Relaxed structures: Cd2Sc2InGaO8

Biaxial strain was applied to Cd2Sc2InGaO8 in the (010) plane. Positive strain is tensile. Indices refer to the conventional cell of the ordered crystal (C2/m). On the hexagonal axes of the simpler crystal in which Sc and In aren't told apart, (010) is of the type {11-20}. The atoms and the rest of the lattice relaxed, so that the only stress is the imposed one.

Cd2Sc2InGaO8 (C2/m), relaxed in PBE (VASP):
{"group": "C2/m", "cell": {"a": 10.987, "b": 6.427, "c": 6.399, "beta": 124.25}, "sites": [["Cd", "4i", 0.1262, 0, 0.8787], ["Ga", "2d", 0, 0.5, 0.5], ["In", "2b", 0, 0.5, 0], ["O", "4i", 0.2311, 0.5, 0.7019], ["O", "4i", 0.2399, 0.5, 0.2754], ["O", "8j", 0.0139, 0.2833, 0.2793], ["Sc", "4f", 0.25, 0.25, 0.5]]}

Cd2Sc2InGaO8 (C2/m), -1% biaxial strain in the (010) plane, relaxed in PBE (VASP):
{"group": "C2/m", "cell": {"a": 10.877, "b": 6.482, "c": 6.335, "beta": 124.25}, "sites": [["Cd", "4i", 0.1237, 0, 0.8768], ["Ga", "2d", 0, 0.5, 0.5], ["In", "2b", 0, 0.5, 0], ["O", "4i", 0.2317, 0.5, 0.7024], ["O", "4i", 0.2416, 0.5, 0.2776], ["O", "8j", 0.013, 0.2842, 0.2782], ["Sc", "4f", 0.25, 0.25, 0.5]]}

Cd2Sc2InGaO8 (C2/m), -2% biaxial strain in the (010) plane, relaxed in PBE (VASP):
{"group": "C2/m", "cell": {"a": 10.768, "b": 6.54, "c": 6.271, "beta": 124.25}, "sites": [["Cd", "4i", 0.1208, 0, 0.8746], ["Ga", "2d", 0, 0.5, 0.5], ["In", "2b", 0, 0.5, 0], ["O", "4i", 0.2324, 0.5, 0.703], ["O", "4i", 0.2433, 0.5, 0.2799], ["O", "8j", 0.012, 0.2851, 0.2771], ["Sc", "4f", 0.25, 0.25, 0.5]]}

Cd2Sc2InGaO8 (C2/m), -3% biaxial strain in the (010) plane, relaxed in PBE (VASP):
{"group": "C2/m", "cell": {"a": 10.658, "b": 6.602, "c": 6.207, "beta": 124.25}, "sites": [["Cd", "4i", 0.1175, 0, 0.8718], ["Ga", "2d", 0, 0.5, 0.5], ["In", "2b", 0, 0.5, 0], ["O", "4i", 0.2332, 0.5, 0.7037], ["O", "4i", 0.2452, 0.5, 0.2824], ["O", "8j", 0.011, 0.286, 0.2759], ["Sc", "4f", 0.25, 0.25, 0.5]]}

Cd2Sc2InGaO8 (C2/m), -3% biaxial strain in the (010) plane, other dimensions held, relaxed in PBE (VASP):
{"group": "C2/m", "cell": {"a": 10.658, "b": 6.427, "c": 6.207, "beta": 124.25}, "sites": [["Cd", "4i", 0.1209, 0, 0.8763], ["Ga", "2d", 0, 0.5, 0.5], ["In", "2b", 0, 0.5, 0], ["O", "4i", 0.2321, 0.5, 0.7036], ["O", "4i", 0.2436, 0.5, 0.2786], ["O", "8j", 0.0116, 0.284, 0.2772], ["Sc", "4f", 0.25, 0.25, 0.5]]}
